Relaxed structures: In3Ga3PAs5

In In3Ga3PAs5, every P atom was replaced by N or Sb. Each began in the structure of In3Ga3PAs5, and the atoms and the lattice relaxed within its symmetry.

In3Ga3PAs5 (Pmm2), relaxed in r2SCAN:
{"group": "Pmm2", "cell": {"a": 4.122, "b": 12.395, "c": 5.887}, "sites": [["As", "1c", 0.5, 0, 0.7699], ["As", "2g", 0, 0.1688, 0.2305], ["As", "2h", 0.5, 0.336, 0.7706], ["Ga", "1d", 0.5, 0.5, 0.0114], ["Ga", "2h", 0.5, 0.1678, 0.998], ["In", "1a", 0, 0, 0.4977], ["In", "2g", 0, 0.3384, 0.4967], ["P", "1b", 0, 0.5, 0.2294]]}

In3Ga3PAs5 (Pmm2), relaxed in PBEsol:
{"group": "Pmm2", "cell": {"a": 4.112, "b": 12.369, "c": 5.867}, "sites": [["As", "1c", 0.5, 0, 0.7698], ["As", "2g", 0, 0.1689, 0.2308], ["As", "2h", 0.5, 0.3361, 0.7705], ["Ga", "1d", 0.5, 0.5, 0.012], ["Ga", "2h", 0.5, 0.1678, 0.9978], ["In", "1a", 0, 0, 0.4974], ["In", "2g", 0, 0.3387, 0.4966], ["P", "1b", 0, 0.5, 0.2295]]}

In3Ga3PAs5 (Pmm2), relaxed in r2SCAN+SOC:
{"group": "Pmm2", "cell": {"a": 4.122, "b": 12.393, "c": 5.886}, "sites": [["As", "1c", 0.5, 0, 0.7698], ["As", "2g", 0, 0.1688, 0.2305], ["As", "2h", 0.5, 0.336, 0.7705], ["Ga", "1d", 0.5, 0.5, 0.0113], ["Ga", "2h", 0.5, 0.1678, 0.998], ["In", "1a", 0, 0, 0.4978], ["In", "2g", 0, 0.3384, 0.4967], ["P", "1b", 0, 0.5, 0.2295]]}

In3Ga3PAs5 (Pmm2), relaxed in HSE06:
{"group": "Pmm2", "cell": {"a": 4.129, "b": 12.413, "c": 5.889}, "sites": [["As", "1c", 0.5, 0, 0.769], ["As", "2g", 0, 0.1688, 0.2312], ["As", "2h", 0.5, 0.336, 0.7698], ["Ga", "1d", 0.5, 0.5, 0.0116], ["Ga", "2h", 0.5, 0.1678, 0.9979], ["In", "1a", 0, 0, 0.4977], ["In", "2g", 0, 0.3384, 0.4967], ["P", "1b", 0, 0.5, 0.2305]]}

In3Ga3PAs5 (Pmm2), relaxed in HISS+SOC:
{"group": "Pmm2", "cell": {"a": 4.098, "b": 12.321, "c": 5.847}, "sites": [["As", "1c", 0.5, 0, 0.7688], ["As", "2g", 0, 0.1688, 0.2312], ["As", "2h", 0.5, 0.336, 0.7698], ["Ga", "1d", 0.5, 0.5, 0.0115], ["Ga", "2h", 0.5, 0.1677, 0.9979], ["In", "1a", 0, 0, 0.4976], ["In", "2g", 0, 0.3383, 0.4968], ["P", "1b", 0, 0.5, 0.2307]]}

In3Ga3NAs5 (Pmm2), unstable to distortion according to a learned potential, relaxed in PBEsol:
{"group": "Pmm2", "cell": {"a": 3.99, "b": 12.199, "c": 5.662}, "sites": [["As", "1c", 0.5, 0, 0.7694], ["As", "2g", 0, 0.1784, 0.2319], ["As", "2h", 0.5, 0.348, 0.7756], ["Ga", "1d", 0.5, 0.5, 0.0662], ["Ga", "2h", 0.5, 0.1729, 0.9855], ["In", "1a", 0, 0, 0.4834], ["In", "2g", 0, 0.3609, 0.4792], ["N", "1b", 0, 0.5, 0.2366]]}

In3Ga3NAs5 (Pmm2), unstable to distortion according to a learned potential, relaxed in r2SCAN+SOC:
{"group": "Pmm2", "cell": {"a": 4.005, "b": 12.218, "c": 5.68}, "sites": [["As", "1c", 0.5, 0, 0.7697], ["As", "2g", 0, 0.1779, 0.2317], ["As", "2h", 0.5, 0.3471, 0.7752], ["Ga", "1d", 0.5, 0.5, 0.0617], ["Ga", "2h", 0.5, 0.1725, 0.9871], ["In", "1a", 0, 0, 0.4853], ["In", "2g", 0, 0.3605, 0.479], ["N", "1b", 0, 0.5, 0.2373]]}

In3Ga3NAs5 (Pmm2), unstable to distortion according to a learned potential, relaxed in HSE06:
{"group": "Pmm2", "cell": {"a": 4.007, "b": 12.23, "c": 5.684}, "sites": [["As", "1c", 0.5, 0, 0.7686], ["As", "2g", 0, 0.1781, 0.2323], ["As", "2h", 0.5, 0.3473, 0.7744], ["Ga", "1d", 0.5, 0.5, 0.062], ["Ga", "2h", 0.5, 0.1725, 0.987], ["In", "1a", 0, 0, 0.4851], ["In", "2g", 0, 0.3606, 0.4789], ["N", "1b", 0, 0.5, 0.239]]}

In3Ga3NAs5 (Pmm2), unstable to distortion according to a learned potential, relaxed in HISS+SOC:
{"group": "Pmm2", "cell": {"a": 3.976, "b": 12.133, "c": 5.645}, "sites": [["As", "1c", 0.5, 0, 0.7683], ["As", "2g", 0, 0.1779, 0.2321], ["As", "2h", 0.5, 0.3472, 0.7745], ["Ga", "1d", 0.5, 0.5, 0.0614], ["Ga", "2h", 0.5, 0.1724, 0.9869], ["In", "1a", 0, 0, 0.4852], ["In", "2g", 0, 0.3602, 0.4791], ["N", "1b", 0, 0.5, 0.24]]}

In3Ga3SbAs5 (Pmm2), relaxed in r2SCAN+SOC:
{"group": "Pmm2", "cell": {"a": 4.214, "b": 12.611, "c": 5.994}, "sites": [["As", "1c", 0.5, 0, 0.7702], ["As", "2g", 0, 0.1622, 0.2296], ["As", "2h", 0.5, 0.3276, 0.7685], ["Ga", "1d", 0.5, 0.5, 0.9751], ["Ga", "2h", 0.5, 0.1643, 0.0041], ["In", "1a", 0, 0, 0.5045], ["In", "2g", 0, 0.3225, 0.5068], ["Sb", "1b", 0, 0.5, 0.2321]]}

In3Ga3SbAs5 (Pmm2), relaxed in HISS+SOC:
{"group": "Pmm2", "cell": {"a": 4.187, "b": 12.532, "c": 5.952}, "sites": [["As", "1c", 0.5, 0, 0.7697], ["As", "2g", 0, 0.1623, 0.2307], ["As", "2h", 0.5, 0.3277, 0.7676], ["Ga", "1d", 0.5, 0.5, 0.9753], ["Ga", "2h", 0.5, 0.1644, 0.0042], ["In", "1a", 0, 0, 0.5045], ["In", "2g", 0, 0.3228, 0.5066], ["Sb", "1b", 0, 0.5, 0.2324]]}
